Relaxed structures: MgY2N

In MgY2N, one Mg atom in 8 was replaced by Co, Ni or Cd. All runs used one cell of 32 atoms, in which the atoms and the lattice relaxed.

MgY2N (P63/mmc), relaxed in HSE06:
{"group": "P6_3/mmc", "cell": {"a": 3.492, "c": 16.754}, "sites": [["Mg", "2c", "1/3", "2/3", 0.25], ["N", "2a", 0, 0, 0], ["Y", "4f", "1/3", "2/3", 0.5792]]}

MgY2N (P63/mmc), relaxed in HSEsol:
{"group": "P6_3/mmc", "cell": {"a": 3.46, "c": 16.688}, "sites": [["Mg", "2c", "1/3", "2/3", 0.25], ["N", "2a", 0, 0, 0], ["Y", "4f", "1/3", "2/3", 0.5788]]}

Co substituting for Mg in MgY2N (P63/mmc), 1 in 8, spin-polarized, relaxed in r2SCAN:
32
Lattice="6.9705 -0.0095 0 -3.4935 6.0331 0 0 0 16.5212" pbc="T T T"
N 0.003 0.015 0.04
N -1.741 3.026 0.056
N 1.727 3.016 0.07
N -0.015 6.023 0.058
Y 1.725 1.026 1.448
Y 5.236 1.009 1.42
Y -0.017 4 1.436
Y 3.481 4.044 1.374
Co -0.134 1.559 4.123
Mg 3.67 2.054 4.123
Mg -1.772 5.087 4.123
Mg 1.803 5.118 4.123
Y 1.725 1.026 6.797
Y 5.236 1.009 6.826
Y -0.017 4 6.809
Y 3.481 4.044 6.872
N 0.003 0.015 8.206
N -1.741 3.026 8.19
N 1.727 3.016 8.176
N -0.015 6.023 8.188
Y -0.005 2.02 9.515
Y 3.48 2.007 9.493
Y -1.74 5.037 9.507
Y 1.722 5.028 9.509
Mg 1.746 1.023 12.383
Mg 5.207 1.015 12.383
Mg -0.013 4.022 12.383
Mg 3.472 4.007 12.383
Y -0.005 2.02 15.252
Y 3.48 2.007 15.273
Y -1.74 5.037 15.26
Y 1.722 5.028 15.258

Co substituting for Mg in MgY2N (P63/mmc), 1 in 8, spin-polarized, relaxed in PBEsol:
32
Lattice="6.8754 0.0009 0 -3.4369 5.9681 0 0 0 16.3183" pbc="T T T"
N 0.009 0.023 0.054
N -1.711 2.997 0.061
N 1.705 2.994 0.078
N -0.008 5.968 0.087
Y 5.199 0.995 1.435
Y -0.027 3.97 1.449
Y 3.437 4.018 1.385
Y 1.701 1.033 1.476
Co -0.222 1.302 4.072
Mg 3.797 2.072 4.072
Mg -1.849 5.139 4.072
Mg 1.751 5.054 4.072
Y 1.701 1.033 6.668
Y 5.199 0.995 6.709
Y -0.027 3.97 6.695
Y 3.437 4.018 6.759
N 0.009 0.023 8.09
N -1.711 2.997 8.084
N 1.705 2.994 8.066
N -0.008 5.968 8.057
Y 3.436 1.991 9.346
Y 0.002 2.005 9.377
Y -1.713 4.996 9.363
Y 1.707 4.988 9.361
Mg 1.73 1.003 12.231
Mg 5.147 0.998 12.231
Mg 0.002 3.999 12.231
Mg 3.433 3.976 12.231
Y 0.002 2.005 15.085
Y 3.436 1.991 15.117
Y -1.713 4.996 15.1
Y 1.707 4.988 15.101

Ni substituting for Mg in MgY2N (P63/mmc), 1 in 8, relaxed in r2SCAN (doubtful: the result may have an error that comes from the set-up or the analysis):
32
Lattice="6.9803 -0.0046 0 -3.4941 6.0496 0 0 0 16.4124" pbc="T T T"
N 0.005 0.012 0.08
N 3.476 -0.002 0.101
N -1.733 3.018 0.064
N 1.727 3.007 0.092
Y 3.513 4.007 1.406
Y 1.715 0.999 1.499
Y 5.243 1.028 1.477
Y 0.005 4.008 1.512
Mg 3.617 2.054 4.114
Ni -0.749 2.343 4.114
Mg -1.72 4.849 4.114
Mg 1.918 5.156 4.114
Y 1.715 0.999 6.729
Y 0.005 4.008 6.716
Y 5.243 1.028 6.751
Y 3.513 4.007 6.822
N 0.005 0.012 8.148
N 3.476 -0.002 8.127
N 1.727 3.007 8.136
N -1.733 3.018 8.164
Y 0.003 2.012 9.446
Y 3.484 2 9.44
Y -1.739 5.039 9.437
Y 1.732 5.039 9.424
Mg 1.752 0.995 12.32
Mg 5.225 0.995 12.32
Mg -0.001 4.034 12.32
Mg 3.47 4.03 12.32
Y 0.003 2.012 15.195
Y 3.484 2 15.2
Y -1.739 5.039 15.203
Y 1.732 5.039 15.216

Ni substituting for Mg in MgY2N (P63/mmc), 1 in 8, relaxed in PBEsol (doubtful: the result may have an error that comes from the set-up or the analysis):
32
Lattice="6.8873 -0.0023 0 -3.4457 5.9647 0 0 0 16.3317" pbc="T T T"
N 0.005 0.007 0.085
N 3.436 -0.001 0.106
N -1.708 2.973 0.07
N 1.714 2.968 0.088
Y 3.47 3.955 1.39
Y 1.706 0.993 1.457
Y 5.183 1.009 1.463
Y -0.001 3.947 1.473
Mg 3.533 2.015 4.094
Ni -0.74 2.369 4.094
Mg -1.697 4.849 4.094
Mg 1.809 4.995 4.094
Y 1.706 0.993 6.73
Y 5.183 1.009 6.724
Y -0.001 3.947 6.714
Y 3.47 3.955 6.797
N 0.005 0.007 8.103
N 3.436 -0.001 8.081
N -1.708 2.973 8.117
N 1.714 2.968 8.099
Y 0.006 1.982 9.404
Y 3.446 1.972 9.394
Y -1.711 4.969 9.393
Y 1.714 4.969 9.378
Mg 1.734 0.983 12.26
Mg 5.161 0.981 12.26
Mg 0.004 3.979 12.26
Mg 3.434 3.975 12.26
Y 0.006 1.982 15.115
Y 3.446 1.972 15.125
Y -1.711 4.969 15.126
Y 1.714 4.969 15.141

Ni substituting for Mg in MgY2N (P63/mmc), 1 in 8, relaxed in HSE06 (doubtful: the result may have an error that comes from the set-up or the analysis):
32
Lattice="6.9771 -0.0043 0 -3.4923 6.0512 0 0 0 16.3803" pbc="T T T"
N 0.005 0.015 0.076
N -1.73 3.016 0.063
N 1.726 3.008 0.084
N -0.012 6.047 0.095
Y 3.513 4.007 1.394
Y 1.72 1 1.486
Y 5.238 1.023 1.475
Y 0.001 4.014 1.501
Mg 3.608 2.065 4.106
Ni -0.752 2.378 4.106
Mg -1.73 4.871 4.106
Mg 1.909 5.111 4.106
Y 1.72 1 6.725
Y 5.238 1.023 6.737
Y 0.001 4.014 6.711
Y 3.513 4.007 6.818
N 0.005 0.015 8.136
N -1.73 3.016 8.149
N 1.726 3.008 8.128
N -0.012 6.047 8.117
Y 0.004 2.011 9.423
Y 3.484 2.002 9.423
Y -1.738 5.039 9.42
Y 1.732 5.04 9.409
Mg 1.754 0.991 12.296
Mg 5.23 1.001 12.296
Mg -0.005 4.023 12.296
Mg 3.47 4.031 12.296
Y 0.004 2.011 15.169
Y 3.484 2.002 15.17
Y -1.738 5.039 15.172
Y 1.732 5.04 15.184

Cd substituting for Mg in MgY2N (P63/mmc), 1 in 8, relaxed in r2SCAN:
{"group": "P-6m2", "cell": {"a": 6.983, "c": 16.694}, "sites": [["Cd", "1a", 0, 0, 0], ["Mg", "1f", "2/3", "1/3", 0.5], ["Mg", "3j", 0.5012, 0.0025, 0], ["Mg", "3k", 0.1671, 0.3341, 0.5], ["N", "2h", "1/3", "2/3", 0.2482], ["N", "6n", 0.3321, 0.166, 0.2486], ["Y", "2g", 0, 0, 0.3283], ["Y", "2i", "2/3", "1/3", 0.1696], ["Y", "6n", 0.0006, 0.5003, 0.328], ["Y", "6n", 0.1663, 0.3325, 0.1679]]}

Cd substituting for Mg in MgY2N (P63/mmc), 1 in 8, relaxed in PBEsol:
{"group": "P-6m2", "cell": {"a": 6.891, "c": 16.591}, "sites": [["Cd", "1a", 0, 0, 0], ["Mg", "1f", "2/3", "1/3", 0.5], ["Mg", "3j", 0.501, 0.002, 0], ["Mg", "3k", 0.167, 0.3339, 0.5], ["N", "2h", "1/3", "2/3", 0.2482], ["N", "6n", 0.3325, 0.1663, 0.2486], ["Y", "2g", 0, 0, 0.328], ["Y", "2i", "2/3", "1/3", 0.17], ["Y", "6n", 0.0006, 0.5003, 0.3277], ["Y", "6n", 0.1662, 0.3324, 0.1685]]}

Cd substituting for Mg in MgY2N (P63/mmc), 1 in 8, relaxed in HSE06:
{"group": "P-6m2", "cell": {"a": 6.985, "c": 16.659}, "sites": [["Cd", "1a", 0, 0, 0], ["Mg", "1f", "2/3", "1/3", 0.5], ["Mg", "3j", 0.5002, 0.0005, 0], ["Mg", "3k", 0.1671, 0.3342, 0.5], ["N", "2h", "1/3", "2/3", 0.2486], ["N", "6n", 0.3321, 0.1661, 0.2488], ["Y", "2g", 0, 0, 0.3285], ["Y", "2i", "2/3", "1/3", 0.1696], ["Y", "6n", 0.0005, 0.5002, 0.328], ["Y", "6n", 0.1663, 0.3326, 0.1683]]}
